Trigonal Pd2Si from first principles

This crystal was modelled from Pd2Si (P-62m) by relaxing it anew from a structure of space group R-3m.

r2SCAN: meta-GGA DFT (our DFT code), gave the structure
PBEsol: plane-wave DFT (our DFT code), relaxed for itself

Computing times, on virtual CPUs of a shared AMD EPYC server
Method | k-points | One run
r2SCAN (our DFT code) | 11×11×11 | 56 s on 1 CPU
PBEsol (our DFT code) | 11×11×11 | 43 s on 1 CPU
MS1 (VASP) | 11×11×11 | not given
rSCAN (VASP) | 11×11×11 | not given
HSE06 (our DFT code) | 10×10×10 | 69 s on 12 CPUs
PBEsol+DMFT (w2dynamics) | 10×10×10 | not given
One run is the wall time to compute the 6-atom cell from scratch, at fixed geometry with those k-points, plus any analysis of its bands, orbitals and charges, which differs between methods. DMFT's k-points and times are for primitive cells, which can have fewer atoms, and one run covers its bands and all the iterations of its loop.

The plasma energy is the unscreened one, from the bands' slopes on the Fermi surface, which was sampled on a fine grid of its own, and not on the k-mesh. It is not the plasmon's energy, which is shifted by transitions between bands. Among metals that have been measured, Drude fits to optical data mostly come within 10% of such values for simple and noble metals. They are up to about 40% lower for transition metals and their compounds, and lower still for strongly correlated ones. The mean over directions is a root mean square. The resistivity is only the part that phonons cause in a perfect, ordered crystal, by the Boltzmann equation with harmonic phonons and no thermal expansion. In tests, half of 74 compounds measured 1.1 to 2 times r2SCAN's value, or 1.2 to 2.1 times PBEsol's, in part from their defects. A quarter measured more, carbides often several times as much, and a few about a third less than was computed. The mean over directions is the inverse of the mean conductivity, and is near a polycrystal's value.

The crystal is trigonal (R-3m). Its primitive cell in extended XYZ format, in Å:
6
Lattice="2.0101 3.4816 0 -2.0101 3.4816 0 0 -2.3211 6.3524" pbc="T T T"
Si 0 2.321 1.665
Si 0 2.321 4.687
Pd 0 0 2.394
Pd 0 4.642 3.958
Pd 0 0 5.546
Pd 0 4.642 0.806

Property | r2SCAN | PBEsol
Formation energy (eV/atom) | −0.603 | −0.662
Volume per atom (Å³) | 14.82 | 14.54
Resistivity from phonons at 300 K (mean over directions), in μΩ cm | 7.2 | 6.9
Drude plasma energy (mean over directions), in eV | 6.18 | 6.03

It has no band gap in r2SCAN. It has none in HSE06 either. Dynamical mean-field theory (PBEsol+DMFT in w2dynamics; U = 5.1 eV and J = 0.7 eV on Pd d) describes the paramagnet at 600 K. Such results depend on U and J. The paramagnet is a Fermi liquid. It has a mass enhancement of 1.0 and no large unscreened d moment.

At 0 K, r2SCAN finds no imaginary vibration in a supercell of 384 atoms. In r2SCAN another structure, of space group P-62m, lies 87 meV/atom lower.